Tetragonal Mg5Pd4Pt from first principles

Mg5Pd4Pt was built from Mg5Pd4Ni (P4/mmm) by replacing Ni by Pt.

How was it computed?
Structure relaxed by r2SCAN in the program VASP. Relaxed separately: the machine-learned potential MACE-MPA-0.

Computing times, on virtual CPUs of a shared Intel Xeon server
Method | k-points | One run
r2SCAN (VASP) | 11×11×2 | not given
r2SCAN (GPAW) | 11×11×2 | 5.8 min on 8 CPUs
r2SCAN+SOC (VASP) | 11×11×2 | not given
rMGGAC (VASP) | 11×11×2 | not given
TPSS (VASP) | 11×11×2 | not given
HSE06 (VASP) | 10×10×2 | not given
MACE-MPA-0 | n/a | under 1 s on 1 CPU
One run is the wall time to compute the 10-atom cell from scratch, at fixed geometry with those k-points, plus any analysis of its bands, orbitals and charges, which differs between methods. HSE06 (VASP) takes its exact exchange from every second k-point along each axis.

The density of states is a broadened average over interpolated bands, and can be 20% or more from the value at the Fermi level itself.

Where are the atoms?
The crystal is tetragonal (P4/mmm). Its primitive cell in JSON:
{"lattice_angstrom": [[3.0407, 0.0, 0.0], [0.0, 3.0407, 0.0], [0.0, 0.0, 16.851]], "species": ["Mg", "Mg", "Mg", "Mg", "Mg", "Pt", "Pd", "Pd", "Pd", "Pd"], "fractional": [[0.0, 0.0, 0.0], [0.0, 0.0, 0.2005], [0.0, 0.0, 0.7995], [0.0, 0.0, 0.4011], [0.0, 0.0, 0.5989], [0.5, 0.5, 0.5], [0.5, 0.5, 0.1001], [0.5, 0.5, 0.8999], [0.5, 0.5, 0.2998], [0.5, 0.5, 0.7002]]}

What does the calculation predict?
Property | Method and value
Formation energy (eV/atom) | r2SCAN gives −0.774, MACE-MPA-0 gives −0.763
Volume per atom (Å³) | r2SCAN gives 15.58, MACE-MPA-0 gives 16.01
Bulk modulus (GPa) | MACE-MPA-0 gives 92
Density of states at E_F (states/eV per atom) | r2SCAN gives 0.25

It has no band gap in r2SCAN. It has none in HSE06 either. With 14×14×3 k-points in place of 11×11×2, r2SCAN gives a density of states at E_F of 0.30 states/eV per atom. The force field EAM has no result, as it relaxes the crystal to another structure.

What is known of its stability?
At 0 K, MACE-MPA-0 finds no imaginary vibration in a supercell of 40 atoms.